Computed properties of InGa2AlSb4 (C2/m)

This crystal was built from InGa2AlAs4 (C2/m; itself made from AlAs by substitution) by replacing As by Sb.

r2SCAN: meta-GGA DFT (our DFT code), gave the structure
PBEsol: plane-wave DFT (our DFT code), relaxed for itself
MACE-MPA-0: machine-learned potential, relaxed for itself
optB88-vdW: plane-wave DFT (VASP), at the r2SCAN geometry

Computing times, on virtual CPUs of a shared AMD EPYC server
Method | k-points | One run
r2SCAN (our DFT code) | 10×7×10 | 1.8 min on 2 CPUs
PBEsol (our DFT code) | 10×7×10 | 1.6 min on 1 CPU
optB88-vdW (VASP) | 10×7×10 | not given
OFR2 (VASP) | 10×7×10 | not given
r2SCAN+SOC (our DFT code) | 10×7×10 | 3.9 min on 6 CPUs
HSE06 (our DFT code) | 8×6×8 | 2 min on 12 CPUs
MACE-MPA-0 | n/a | under 1 s on 1 CPU
One run is the wall time to compute the 8-atom cell from scratch, at fixed geometry with those k-points, plus any analysis of its bands, orbitals and charges, which differs between methods.

The density of states is a broadened average over interpolated bands, and can be 20% or more from the value at the Fermi level itself.

Monoclinic, C2/m (No. 12), with a = 15.553 Å, b = 4.078 Å, c = 7.053 Å, β = 116.8°
Al 2a (0, 0, 0)
Ga 4i (0.2583, 0, 0.251)
Sb 4i (0.3724, 0, 0.021), 4i (0.1275, 0, 0.443)
In 2d (0, 1/2, 1/2)

At 0 K, r2SCAN finds no imaginary vibration at the zone centre. In r2SCAN it is unstable against its elements.

Property | r2SCAN | PBEsol | MACE-MPA-0 | optB88-vdW
Formation energy (eV/atom) | 0.064 | 0.045 | 0.048 | n/a
Volume per atom (Å³) | 24.96 | 24.33 | 25.31 | n/a
Bulk modulus (GPa) | n/a | 60 | 47 | n/a
Density of states at E_F (states/eV per atom) | 0.47 | 0.51 | n/a | 0.53
Shear modulus (GPa) | n/a | 17 | 14 | n/a
Debye temperature from elasticity (K) | n/a | 186 | 168 | n/a
Highest phonon at Γ (cm⁻¹) | 215 | 221 | 207 | n/a

It has no band gap in r2SCAN. It has none in HSE06 either.